Crystal record: RbLuV2O7 (P4/mmm)

The starting structure is that of CsLaNb2O7 (P4/mmm), with Nb replaced by V, La replaced by Lu, and Cs replaced by Rb.

VASP relaxed the atoms and the lattice in PBE+U, with PBE PAW potentials (O, V_pv, Rb_sv, Lu_3), a 520 eV cutoff, Gaussian smearing of 0.05 eV, U = 3.25 eV on V d and 6×6×2 k-points along the computed cell's own vectors. r2SCAN was run once at that geometry, with no U, from the same starting spins. The spins are collinear and spin–orbit coupling is left out, so no moment has an orbital part. An atom's moment is the part within a sphere round it, so the atoms' moments needn't add up to the cell's.

Computing times, on virtual CPUs of a shared server
Method | k-points | Work | Runs | Total CPU time
PBE+U (VASP) | 6×6×2 | 1 cell of 11 atoms, relaxed | 6 | 1.7 h
r2SCAN (VASP) | 6×6×2 | 1 cell of 11 atoms, fixed geometry | 1 | 14 min
A total includes any relaxation, mostly from another method's geometry, and further runs for band edges, spin states, other properties or references, whose cells and meshes can differ.

A machine-learned potential finds that the relaxed structure, once disturbed, distorts and gains about 86 meV per atom or more. With the Lu_3 pseudopotential, Lu's bonds to O and F come out up to about 1% shorter than in all-electron runs with the same functional, and volumes up to 4% smaller. The PBE+U formation energy is against the pure elements, each relaxed by the same method but with no U on V. It includes the fitted corrections of Wang et al. (2021) that the Materials Project uses: −0.687 eV for each O and −1.700 eV for each V. In a test on known compounds, such values lay typically 0.05 eV per atom from measured enthalpies, and over 0.18 in one case of ten. It doesn't show whether the crystal is stable against other compounds.

The crystal is tetragonal, P4/mmm (No. 123), with a = 3.708 Å, c = 10.632 Å. These and the sites are of the conventional cell, and the computed one has 11 atoms.

Element | Site | Position | Spin moment in PBE+U (μB) | Spin moment in r2SCAN (μB)
O | 2h | 1/2, 1/2, 0.3547 | 0.00 | 0.00
O | 4i | 0, 1/2, 0.1599 | 0.00 | 0.00
O | 1c | 1/2, 1/2, 0 | 0.00 | 0.00
V | 2h | 1/2, 1/2, 0.1967 | 0.00 | 0.00
Rb | 1b | 0, 0, 1/2 | 0.00 | 0.00
Lu | 1a | 0, 0, 0 | 0.00 | 0.00

Property | Method and value
Net spin moment of the 11-atom cell | PBE+U gives 0.00 μB, r2SCAN gives 0.00 μB
Formation energy | PBE+U gives −2.675 eV/atom
Volume | PBE+U gives 13.29 Å³ per atom

In PBE+U the state given has no atom with a moment of 0.1 μB or more, and a gap at the computed k-points. Its spins started with sizes of 3 μB on V. The crystal was first relaxed from a start with parallel spins, and two other patterns of signs were then tried at that geometry. Both ended with much the same moments as the first. An order that wasn't tried may lie lower. The relaxation kept the symmetry of the atoms and their starting spins. Any distortions of under 0.02 Å were then averaged out.